Crystal record: TiCuAg3Al (Amm2)

This crystal was built from TiCu4Al (Cmmm) by replacing 75% of the Cu by Ag in an ordered pattern.

How was it computed?
The geometry is from r2SCAN (VASP, 500 eV cutoff) under symmetry constraints. Single-point runs followed with RPA@r2SCAN (VASP). Values from PBEsol (GPAW) follow a separate relaxation.

Computing times, on virtual CPUs of a shared Intel Xeon server
Method | k-points | One run
r2SCAN (VASP) | 10×10×9 | not given
r2SCAN (GPAW) | 10×10×9 | 3 min on 8 CPUs
PBEsol (GPAW) | 10×10×9 | 2.4 min on 4 CPUs
OFR2 (VASP) | 10×10×9 | not given
LAK (VASP) | 10×10×9 | not given
RPA@r2SCAN (VASP) | n/a | not given
One run is the wall time to compute the 6-atom cell from scratch, at fixed geometry with those k-points, plus any analysis of its bands, orbitals and charges, which differs between methods. The RPA's time for a cell covers about twenty starts of its program, on the primitive cell and several k-meshes, which count as one run.

The RPA's numerical error is about 5 meV per atom in a crystal with a clear gap and 15 in one without, or at times three times that, so it doesn't resolve smaller differences. The density of states is a broadened average over interpolated bands, and can be 20% or more from the value at the Fermi level itself.

Where are the atoms?
The crystal is orthorhombic (Amm2). Its primitive cell in fractional coordinates:
a, b, c = 5.003, 5.003, 4.574 Å; α, β, γ = 90°, 90°, 125.01°
Al 0.504 0.496 0.5
Ti 0.0061 0.9939 0
Ag 0.6618 0.3382 0
Ag 0.3327 0.6673 0
Ag 0.8339 0.1661 0.5
Cu 0.1614 0.8386 0.5

What is known of its stability?
At 0 K, the machine-learned potential PET-MAD-S 1.6 finds a vibration that is very soft or unstable. Its r2SCAN energy of mixing from TiCu4Al and TiAg4Al in the Cmmm structure is +42 meV/atom. In RPA@r2SCAN (VASP), at the r2SCAN geometry, this crystal's energy of mixing from TiCu4Al and TiAg4Al in the Cmmm structure is 33.3 meV/atom.

What does the calculation predict?
Property | Method and value
Formation energy (eV/atom) | r2SCAN gives −0.028, PBEsol gives −0.088, RPA@r2SCAN gives −0.040
Volume per atom (Å³) | r2SCAN gives 15.62, PBEsol gives 15.31
Density of states within 0.4 eV of E_F (states/eV per atom) | r2SCAN gives 0.38, PBEsol gives 0.40

It has no band gap in r2SCAN, and the states at the Fermi level are mainly Ti d. The force field EAM disagrees on the volume per atom, giving 16.80 Å³.